Orthorhombic BaSr2CaO4 from first principles

This crystal was built from BaSr3O4 (Cmmm) by replacing 33.3% of the Sr by Ca in an ordered pattern.

How was it computed?
Our DFT code relaxed the cell in HSE06, with our DFT code's soft PAW datasets, plane waves to 420 eV, Gaussian smearing of 0.02 eV. A copy was also relaxed with r2SCAN (our DFT code), the machine-learned potential MACE-MPA-0 and TPSS (VASP).

Computing times, on virtual CPUs of a shared AMD EPYC server
Method | k-points | One run
HSE06 (our DFT code) | 4×4×6 | 39 s on 2 CPUs
r2SCAN (our DFT code) | 4×4×6 | 25 s on 1 CPU
TPSS (VASP) | 4×4×6 | not given
SCAN+rVV10 (VASP) | 4×4×6 | not given
DD-r2SCANH (VASP) | 2×2×4 | not given
MACE-MPA-0 | n/a | under 1 s on 1 CPU
One run is the wall time to compute the 8-atom cell from scratch, at fixed geometry with those k-points, plus any analysis of its bands, orbitals and charges, which differs between methods. One run of DD-r2SCANH (VASP) leaves out the run for its permittivity.

Where are the atoms?
The crystal is orthorhombic, Cmmm (No. 65), with a = 7.322 Å, b = 10.326 Å, c = 3.639 Å. Its sites are O 4h (0.269, 0, 1/2), 4i (0, 0.2593, 0); Ca 2b (0, 1/2, 0); Sr 4f (1/4, 1/4, 1/2); Ba 2a (0, 0, 0). Ba has 6 O at 2.68 Å; Sr has 6 O at 2.58 to 2.59 Å; Ca has 6 O at 2.48 to 2.49 Å.

What is known of its stability?
At 0 K, HSE06 finds no imaginary vibration at the zone centre.

What does the calculation predict?
Band gap (eV): HSE06 gives 4.21, r2SCAN gives 3.19, TPSS gives 2.84
Formation energy (eV/atom): HSE06 gives −2.720, r2SCAN gives −2.934, MACE-MPA-0 gives −2.800, TPSS gives −2.755
Volume per atom (Å³): HSE06 gives 17.20, r2SCAN gives 17.24, MACE-MPA-0 gives 17.69, TPSS gives 17.44
Bulk modulus (GPa): MACE-MPA-0 gives 84
Harmonic-mean electron mass (m_e): r2SCAN gives 0.545, TPSS gives 0.536
Harmonic-mean hole mass (m_e): TPSS gives 1.04
Shear modulus (GPa): MACE-MPA-0 gives 51

In HSE06 the gap is indirect. The hybrid DD-r2SCANH in the program VASP disagrees on the band gap, giving 5.40 eV.